Relaxed structures: InGaAlAs3

Films of InGaAlAs3 with (11-20) faces were cut to different thicknesses. Each has the bulk's composition, and bare surfaces. Indices refer to the conventional cell of the ordered crystal (P3m1). The in-plane lattice was held at the bulk's, and all atoms relaxed.

The (11-20) surface of InGaAlAs3 (P3m1), 4.2 Å film, relaxed in PBE (GPAW):
12
Lattice="10.2151 0 0 0 7.2175 0 0 0 15.0835" pbc="T T F"
As 7.919 3.75 6.1
As 0.967 1.361 6.326
As 4.272 6.263 6.322
Ga 10.119 3.432 7.194
Al 3.203 1.04 7.308
In 6.72 5.807 7.25
In 6.72 2.198 7.833
Al 3.203 4.649 7.776
Ga 10.119 7.041 7.89
As 4.272 2.654 8.761
As 0.967 4.969 8.758
As 7.919 0.141 8.984

The (11-20) surface of InGaAlAs3 (P3m1), 6.3 Å film, relaxed in PBE (GPAW):
18
Lattice="10.2151 0 0 0 7.2175 0 0 0 17.1671" pbc="T T F"
As 7.785 3.529 6.126
As 0.864 1.2 6.324
As 4.079 6.035 6.337
In 6.688 5.836 6.785
Ga 10.128 3.42 6.905
Al 3.22 1.028 6.991
As 7.918 0.143 8.584
Ga 0.228 0.208 8.584
As 4.281 2.626 8.584
In 7.003 2.637 8.584
As 0.953 4.974 8.584
Al 3.472 5.054 8.584
Al 3.22 1.028 10.176
Ga 10.128 3.42 10.262
In 6.688 5.836 10.382
As 0.864 1.2 10.843
As 4.079 6.035 10.83
As 7.785 3.529 11.041

The (11-20) surface of InGaAlAs3 (P3m1), 8.3 Å film, relaxed in PBE (GPAW):
24
Lattice="10.2151 0 0 0 7.2175 0 0 0 19.2506" pbc="T T F"
As 7.819 3.552 6.042
As 0.845 1.192 6.342
As 4.079 6.036 6.338
In 6.664 5.771 6.884
Ga 10.101 3.389 7.003
Al 3.163 0.97 7.12
In 6.915 2.533 8.356
Ga 0.134 0.111 8.493
Al 3.44 4.964 8.488
As 7.853 0.084 8.648
As 0.937 4.925 8.649
As 4.232 2.562 8.656
As 0.937 1.316 10.602
As 7.853 3.693 10.603
As 4.232 6.171 10.594
Al 3.44 1.355 10.763
Ga 0.134 3.72 10.758
In 6.915 6.141 10.894
Al 3.163 4.579 12.13
Ga 10.101 6.998 12.248
In 6.664 2.162 12.367
As 4.079 2.427 12.913
As 0.845 4.8 12.909
As 7.819 7.161 13.208
